Relaxed structures: MnS

In MnS, one S atom in 16 was replaced by P or Cl. All runs used one cell of 32 atoms, in which the atoms and the lattice relaxed.

MnS (I-4m2), spin-polarized, relaxed in PBEsol:
{"group": "I-4m2", "cell": {"a": 3.835, "c": 5.223}, "sites": [["Mn", "2a", 0, 0, 0], ["S", "2d", 0, 0.5, 0.75]]}

P substituting for S in MnS (I-4m2), 1 in 16, spin-polarized, relaxed in PBEsol:
{"group": "Fmm2", "cell": {"a": 15.204, "b": 15.208, "c": 10.513}, "sites": [["Mn", "8c", 0, 0.123, 0.6228], ["Mn", "8c", 0, 0.1258, 0.1259], ["Mn", "8d", 0.1228, 0, 0.8772], ["Mn", "8d", 0.1259, 0, 0.3742], ["Mn", "16e", 0.1245, 0.249, 0.8744], ["Mn", "16e", 0.249, 0.1245, 0.6257], ["P", "4a", 0, 0, 0.7498], ["S", "4a", 0, 0, 0.25], ["S", "8b", 0.25, 0.25, 0.25], ["S", "8c", 0, 0.2477, 0.7473], ["S", "8d", 0.2475, 0, 0.7527], ["S", "16e", 0.125, 0.1254, 0.4983], ["S", "16e", 0.1254, 0.125, 0.0016]]}

Cl substituting for S in MnS (I-4m2), 1 in 16, spin-polarized, relaxed in PBEsol:
{"group": "I-42m", "cell": {"a": 10.878, "c": 10.401}, "sites": [["Cl", "2b", 0, 0, 0.5], ["Mn", "8i", 0.1261, 0.1261, 0.1203], ["Mn", "8i", 0.1343, 0.1343, 0.6371], ["Mn", "16j", 0.1221, 0.3738, 0.8744], ["S", "2a", 0, 0, 0], ["S", "4c", 0, 0.5, 0], ["S", "8i", 0.2491, 0.2491, 0.4966], ["S", "16j", 0.0047, 0.2501, 0.2493]]}
